Orthorhombic Th2CuAgAsPO2 from first principles

Th2CuAgAsPO2 was built from ThCuAsO (P4/nmm) by replacing 50% of the Cu by Ag in an ordered pattern, then making a 1 + 1 superlattice of As and P (100) planes.

Method
r2SCAN: meta-GGA DFT (VASP), gave the structure
PBEsol: plane-wave DFT (VASP), relaxed for itself
SevenNet-l3i5: machine-learned potential, relaxed for itself

Computing times, on virtual CPUs of a shared AMD EPYC server
Method | k-points | One run
r2SCAN (VASP) | 9×9×4 | 4 min on 8 CPUs
PBEsol (VASP) | 9×9×4 | 3.5 min on 2 CPUs
TPSS (VASP) | 9×9×4 | 9.6 min on 4 CPUs
OFR2 (VASP) | 9×9×4 | 2.5 min on 12 CPUs
HSE06 (VASP) | 8×8×4 | 44 min on 16 CPUs
SevenNet-l3i5 | n/a | 1 s on 1 CPU
One run is the wall time to compute the 8-atom cell from scratch, at fixed geometry with those k-points, plus any analysis of its bands, orbitals and charges, which differs between methods. HSE06 (VASP) takes its exact exchange from every second k-point along each axis.

The formation energy's elemental references include orthorhombic P. Optical values are for the mean permittivity over polarisations, from direct transitions, broadened by 0.1 eV or more, and lack excitons, local fields and phonons. They have a k-mesh of their own (14×14×6), which can leave them a few per cent off. In tests on known crystals, the index and extinction at 193 nm were typically 0.1 off, and at times 0.6. The density of states is a broadened average over interpolated bands, and can be 20% or more from the value at the Fermi level itself. The k-mesh alone can make changes of about 3% in the density of states, so its trend here is hardly resolved.

Properties
Formation energy (eV/atom): r2SCAN gives −2.103, PBEsol gives −1.966, SevenNet-l3i5 gives −1.892
Volume per atom (Å³): r2SCAN gives 17.08, PBEsol gives 16.49, SevenNet-l3i5 gives 17.28
Reflectance at 589 nm (%): r2SCAN gives 43.4, PBEsol gives 46.2
Refractive index at 589 nm: r2SCAN gives 4.58, PBEsol gives 4.54
Extinction coefficient at 193 nm: r2SCAN gives 1.63, PBEsol gives 1.86
Density of states within 0.4 eV of E_F (states/eV per atom): r2SCAN gives 0.03, PBEsol gives 0.05

It has no band gap in r2SCAN.

Stability
At 0 K, SevenNet-l3i5 finds a vibration that is very soft or unstable.

Structure
The crystal is orthorhombic, Pmm2 (No. 25), with a = 3.960 Å, b = 3.970 Å, c = 8.690 Å. Its sites are O 1a (0, 0, 0.496), 1d (1/2, 1/2, 0.495); Ag 1a (0, 0, 0.005); Cu 1d (1/2, 1/2, 0.016); P 1b (0, 1/2, 0.187); As 1c (1/2, 0, 0.809); Th 1b (0, 1/2, 0.652), 1c (1/2, 0, 0.339).